Relaxed structures: Zn15PS14

A second P atom was put on S sites at different distances from the first, in P-doped ZnS. All runs used one cell of 30 atoms, in which the atoms and the lattice relaxed.

Zn15PS14 (Cm), spin-polarized, relaxed in PBE:
{"group": "Cm", "cell": {"a": 6.657, "b": 11.529, "c": 15.942, "beta": 97.99}, "sites": [["P", "2a", 0.3839, 0.5, 0.6518], ["S", "2a", 0.116, 0.5, 0.8513], ["S", "2a", 0.1513, 0, 0.4491], ["S", "2a", 0.2502, 0.5, 0.2505], ["S", "2a", 0.3497, 0, 0.0504], ["S", "4b", 0.1173, 0.1671, 0.8514], ["S", "4b", 0.149, 0.3326, 0.4491], ["S", "4b", 0.25, 0.1667, 0.2497], ["S", "4b", 0.3504, 0.3337, 0.0504], ["S", "4b", 0.3833, 0.1667, 0.65], ["Zn", "2a", 0.1659, 0.5, 0], ["Zn", "2a", 0.1941, 0, 0.5996], ["Zn", "2a", 0.3003, 0.5, 0.4003], ["Zn", "2a", 0.4005, 0, 0.1998], ["Zn", "2a", 0.4327, 0.5, 0.7983], ["Zn", "4b", 0.1671, 0.167, 0.0002], ["Zn", "4b", 0.2026, 0.3363, 0.5995], ["Zn", "4b", 0.2998, 0.1667, 0.3989], ["Zn", "4b", 0.3999, 0.3336, 0.1998], ["Zn", "4b", 0.4332, 0.1667, 0.8004]]}

Zn15P2S13 (P1), close pair, spin-polarized, relaxed in PBE:
30
Lattice="-5.7459 -3.3175 -0.0004 -0.0004 -6.6342 0 1.9162 1.1059 15.9008" pbc="T T T"
Zn -3.825 -6.637 0.009
Zn -1.915 -3.311 0.01
Zn -0.005 -0.003 0.011
S -1.916 -5.524 0.816
S -3.834 -2.214 0.815
S 0.004 -2.214 0.816
Zn -1.918 -5.527 3.169
Zn -3.83 -2.211 3.168
Zn 0 -2.214 3.169
S -3.831 -6.635 3.975
S -1.916 -3.317 3.975
S -0.001 0 3.967
Zn -3.832 -6.635 6.329
Zn -1.917 -3.318 6.329
Zn -0.001 0 6.317
S -3.838 -4.42 7.124
S -0.002 -4.431 7.125
S -1.91 -1.103 7.124
Zn -3.803 -4.438 9.49
Zn 0.001 -4.393 9.49
Zn -1.94 -1.12 9.488
S 0 0 10.327
P -3.831 -6.636 10.396
P -1.917 -3.316 10.396
Zn -3.828 -6.634 12.73
Zn -1.913 -3.316 12.73
Zn 0.003 0.001 12.73
S -1.906 -5.531 13.568
S -3.834 -2.214 13.568
S 0.003 -2.203 13.568

Zn15P2S13 (Cm), middle pair, relaxed in PBE:
{"group": "Cm", "cell": {"a": 6.663, "b": 11.541, "c": 15.922, "beta": 97.91}, "sites": [["P", "2a", 0.2502, 0.5, 0.2507], ["P", "2a", 0.3837, 0.5, 0.651], ["S", "2a", 0.1158, 0.5, 0.8509], ["S", "2a", 0.1519, 0, 0.4503], ["S", "2a", 0.3482, 0, 0.0493], ["S", "4b", 0.1166, 0.167, 0.8505], ["S", "4b", 0.1496, 0.3326, 0.45], ["S", "4b", 0.2498, 0.1665, 0.2494], ["S", "4b", 0.3503, 0.333, 0.0495], ["S", "4b", 0.3834, 0.1668, 0.65], ["Zn", "2a", 0.1664, 0.5, 0.0004], ["Zn", "2a", 0.1952, 0, 0.6009], ["Zn", "2a", 0.3003, 0.5, 0.3983], ["Zn", "2a", 0.4061, 0, 0.2003], ["Zn", "2a", 0.4323, 0.5, 0.7984], ["Zn", "4b", 0.1667, 0.1669, 0.9997], ["Zn", "4b", 0.2029, 0.3361, 0.6006], ["Zn", "4b", 0.3002, 0.1666, 0.3993], ["Zn", "4b", 0.3974, 0.336, 0.2006], ["Zn", "4b", 0.4331, 0.1665, 0.8]]}

Zn15P2S13 (P1), far pair, relaxed in PBE:
30
Lattice="-5.775 -3.3352 0.0066 -0.0007 -6.6693 0.0027 1.9105 1.1053 15.7411" pbc="T T T"
Zn -3.851 -6.673 0.013
S -1.922 -5.554 0.781
S -3.851 -2.232 0.784
S -0.005 -2.221 0.78
Zn -3.85 -8.859 3.171
Zn -1.959 -5.574 3.163
Zn 0.024 -2.24 3.165
P -3.853 -6.669 3.947
S -0.004 -6.669 3.929
S -1.927 -3.336 3.935
Zn -3.86 -6.673 6.279
Zn -1.932 -3.339 6.299
Zn -0.007 -0.003 6.287
S -1.931 -7.78 7.087
S -0.005 -4.454 7.087
S -3.862 -4.45 7.091
Zn -3.83 -4.432 9.469
Zn -0.039 -4.433 9.462
Zn -1.93 -1.149 9.461
S -3.859 -6.674 10.235
S -0.01 -6.672 10.233
P -1.933 -3.336 10.239
Zn -3.86 -6.676 12.595
Zn -0.014 -6.674 12.595
Zn -1.939 -3.344 12.573
S -3.864 -8.898 13.394
S -1.937 -5.567 13.397
S -0.01 -2.228 13.386
Zn 1.908 -5.564 15.741
Zn -0.014 -2.229 15.741
